Relaxed structures: PbSiC2

Films of PbSiC2 with (11-20) faces were cut to different thicknesses. Each has the bulk's composition, and bare surfaces. Indices refer to the conventional cell of the ordered crystal (P3m1). The in-plane lattice was held at the bulk's, and all atoms relaxed.

PbSiC2 (P3m1), relaxed in PBE (GPAW):
{"group": "P3m1", "cell": {"a": 3.416, "c": 11.384}, "sites": [["C", "1a", 0, 0, 0.214], ["C", "1b", "1/3", "2/3", 0.4948], ["C", "1b", "1/3", "2/3", 0.9978], ["C", "1c", "2/3", "1/3", 0.7832], ["Pb", "1b", "1/3", "2/3", 0.298], ["Pb", "1c", "2/3", "1/3", 0.5783], ["Si", "1a", 0, 0, 0.0507], ["Si", "1b", "1/3", "2/3", 0.8312]]}

The (11-20) surface of PbSiC2 (P3m1), 3.4 Å film, relaxed in PBE (GPAW):
16
Lattice="11.3841 0 0 0 5.9167 0 0 0 14.7083" pbc="T T F"
C 5.745 1.112 6.153
Pb 7.915 0.938 6.508
C 8.948 2.838 6.537
Pb 4.825 5.131 6.762
C 0.097 1.01 6.906
C 2.693 5.248 6.949
Si 1.86 0.88 7.146
Si 10.63 2.566 7.135
Si 1.86 3.839 7.563
Si 10.63 5.524 7.573
C 2.693 2.29 7.759
C 0.097 3.968 7.802
Pb 4.825 2.172 7.947
Pb 7.915 3.896 8.2
C 8.948 5.797 8.171
C 5.745 4.07 8.556

The (11-20) surface of PbSiC2 (P3m1), 5.1 Å film, relaxed in PBE (GPAW):
24
Lattice="11.3841 0 0 0 5.9167 0 0 0 16.4167" pbc="T T F"
C 5.668 1.105 6.073
Pb 7.931 1.023 6.23
Pb 4.809 4.892 6.319
C 8.989 2.95 6.376
C 0.088 0.999 6.696
Si 1.85 0.913 6.943
Si 10.657 2.637 6.879
C 2.685 5.246 7.411
C 8.87 0.101 8.208
Pb 4.998 1.826 8.208
C 2.588 2.126 8.208
Si 1.823 3.811 8.208
C 5.772 3.948 8.208
C 11.343 3.914 8.208
Pb 8.005 3.956 8.208
Si 10.77 5.873 8.208
C 2.685 5.246 9.006
Si 1.85 0.913 9.473
Si 10.657 2.637 9.537
C 0.088 0.999 9.721
C 8.989 2.95 10.041
Pb 4.809 4.892 10.098
Pb 7.931 1.023 10.187
C 5.668 1.105 10.343

The (11-20) surface of PbSiC2 (P3m1), 6.8 Å film, relaxed in PBE (GPAW):
32
Lattice="11.3841 0 0 0 5.9167 0 0 0 18.125" pbc="T T F"
C 5.686 1.165 5.965
Pb 7.966 1.057 6.242
C 9.072 2.963 6.346
Pb 4.731 5.022 6.295
C 0.075 1.017 6.854
Si 10.71 2.671 7.018
C 2.642 5.113 6.981
Si 1.834 0.811 7.055
C 8.852 0.031 8.127
Pb 4.89 1.868 8.083
C 5.718 3.949 8.068
Pb 7.96 3.928 8.066
C 2.57 2.063 8.211
C 0.02 3.925 8.247
Si 1.96 3.941 8.234
Si 10.739 5.838 8.187
C 0.02 0.966 9.878
Si 1.96 0.982 9.891
Si 10.739 2.879 9.938
C 2.57 5.021 9.914
C 8.852 2.99 9.998
Pb 4.89 4.826 10.042
C 5.718 0.991 10.057
Pb 7.96 0.969 10.059
C 2.642 2.155 11.144
Si 1.834 3.77 11.07
Si 10.71 5.629 11.107
C 0.075 3.976 11.271
C 9.072 0.005 11.779
Pb 4.731 2.063 11.83
Pb 7.966 4.015 11.883
C 5.686 4.124 12.16

The (11-20) surface of PbSiC2 (P3m1), 8.5 Å film, relaxed in PBE (GPAW):
40
Lattice="11.3841 0 0 0 5.9167 0 0 0 19.8334" pbc="T T F"
C 5.662 1.182 5.884
Pb 4.718 4.95 6.107
Pb 7.968 1.087 6.165
C 9.119 2.974 6.324
C 0.111 1.032 6.915
Si 10.722 2.682 7.046
C 2.671 5.118 7.052
Si 1.855 0.81 7.155
Pb 4.912 1.852 7.994
Pb 7.952 3.94 8.009
C 5.698 3.952 7.971
C 8.866 0.034 8.059
C 2.573 2.069 8.335
C 0.017 3.937 8.323
Si 1.957 3.956 8.317
Si 10.745 5.863 8.262
C 11.351 0.932 9.917
Si 1.941 0.984 9.917
C 5.715 0.96 9.917
Pb 7.961 0.975 9.917
Si 10.736 2.921 9.917
C 8.849 3.013 9.917
Pb 4.824 4.822 9.917
C 2.485 4.962 9.917
C 2.573 2.069 11.498
C 0.017 3.937 11.511
Si 1.957 3.956 11.517
Si 10.745 5.863 11.571
C 8.866 0.034 11.774
Pb 4.912 1.852 11.84
Pb 7.952 3.94 11.825
C 5.698 3.952 11.863
Si 1.855 0.81 12.678
Si 10.722 2.682 12.788
C 2.671 5.118 12.781
C 0.111 1.032 12.918
C 9.119 2.974 13.509
Pb 7.968 1.087 13.668
Pb 4.718 4.95 13.726
C 5.662 1.182 13.949
